Magnetic moments of BaYMnO4 (Pnma)

The starting structure is that of BaLaAlO4 (P212121), with Al replaced by Mn, and La replaced by Y.

Method
VASP relaxed the atoms and the lattice in PBE+U, with PBE PAW potentials (O, Mn_pv, Y_sv, Ba_sv_GW), a 520 eV cutoff, Gaussian smearing of 0.05 eV, U = 3.9 eV on Mn d and 4×4×2 k-points along the computed cell's own vectors. r2SCAN was run once at that geometry, with no U, from the same starting spins. The spins are collinear and spin–orbit coupling is left out, so no moment has an orbital part. An atom's moment is the part within a sphere round it, so the atoms' moments needn't add up to the cell's. In a test, such moments on V to Ni lay typically 0.2 to 0.4 μB from measured ordered moments. In a test, a search of spin orders like the one below ended with antiparallel spins for three in four known antiferromagnets, and with parallel ones for seven in eight ferromagnets.

Computing times, on virtual CPUs of a shared Intel Xeon server
Method | k-points | Work | Runs | Total CPU time
PBE+U (VASP) | 4×4×2 | 1 cell of 28 atoms, relaxed | 7 | 7.5 h
r2SCAN (VASP) | 4×4×2 | 1 cell of 28 atoms, fixed geometry | 1 | 2 h
A total includes any relaxation, mostly from another method's geometry, and further runs for band edges, spin states, other properties or references, whose cells and meshes can differ.

The atoms moved far, or the cell changed much in shape, as it relaxed. So its bonds may not be those of the starting structure. The PBE+U formation energy is against the pure elements, each relaxed by the same method but with no U on Mn. It includes the fitted corrections of Wang et al. (2021) that the Materials Project uses: −0.687 eV for each O and −1.668 eV for each Mn. In a test on known compounds, such values lay typically 0.05 eV per atom from measured enthalpies, and over 0.18 in one case of ten. It doesn't show whether the crystal is stable against other compounds.

Structure
The crystal is orthorhombic (Pnma). Its 28-atom cell in JSON:
{"lattice_angstrom": [[5.7037, 0.0, 0.0], [0.0, 6.7479, 0.0], [0.0, 0.0, 10.0439]], "species": ["O", "O", "O", "O", "O", "O", "O", "O", "O", "O", "O", "O", "O", "O", "O", "O", "Mn", "Mn", "Mn", "Mn", "Y", "Y", "Y", "Y", "Ba", "Ba", "Ba", "Ba"], "fractional": [[0.7604, 0.4698, 0.8105], [0.2604, 0.0302, 0.1895], [0.2396, 0.9698, 0.6895], [0.7396, 0.5302, 0.3105], [0.25, 0.75, 0.0], [0.75, 0.75, 0.0], [0.75, 0.25, 0.5], [0.25, 0.25, 0.5], [0.2396, 0.4698, 0.8105], [0.7396, 0.0302, 0.1895], [0.7604, 0.9698, 0.6895], [0.2604, 0.5302, 0.3105], [0.5, 0.5973, 0.5894], [0.0, 0.9027, 0.4106], [0.5, 0.0973, 0.9106], [0.0, 0.4027, 0.0894], [0.0, 0.5787, 0.9204], [0.5, 0.9213, 0.0796], [0.0, 0.0787, 0.5796], [0.5, 0.4213, 0.4204], [0.5, 0.257, 0.7108], [0.5, 0.757, 0.7892], [0.0, 0.743, 0.2108], [0.0, 0.243, 0.2892], [0.0, 0.0922, 0.9241], [0.5, 0.9078, 0.4241], [0.5, 0.4078, 0.0759], [0.0, 0.5922, 0.5759]]}

Spin moments in μB, in the same order of atoms:
PBE+U: −0.01 0.01 0.01 −0.01 0.00 0.00 0.00 0.00 −0.01 0.01 0.01 −0.01 0.08 −0.08 −0.08 0.08 3.72 −3.72 −3.72 3.72 −0.03 0.03 −0.03 0.03 0.00 0.00 0.00 0.00
r2SCAN: 0.01 −0.01 −0.01 0.01 0.00 0.00 0.00 0.00 0.01 −0.01 −0.01 0.01 0.12 −0.12 −0.12 0.12 3.55 −3.55 −3.55 3.55 −0.03 0.03 −0.03 0.03 0.00 0.00 0.00 0.00

Results
Net spin moment of the 28-atom cell: PBE+U gives 0.00 μB, r2SCAN gives 0.00 μB
Formation energy: PBE+U gives −3.045 eV/atom
Volume: PBE+U gives 13.81 Å³ per atom

In PBE+U the state given has antiparallel spins that cancel, and a gap at the computed k-points. Its spins started with sizes of 5 μB on Mn. The crystal was first relaxed from a start with parallel spins, and two other patterns of signs were then tried at that geometry. The lower lay 3 meV per atom of Mn below the first state, so it was relaxed in its turn and is the one given. The first had parallel spins, with a net moment of 16.00 μB for this cell. So small a difference leaves the true order open. The relaxation kept the symmetry of the atoms and their starting spins. Any distortions of under 0.02 Å were then averaged out. The crystal started in the space group P212121 and ended in Pnma. That change may belong to this one state at 0 K, and need not be seen in a sample.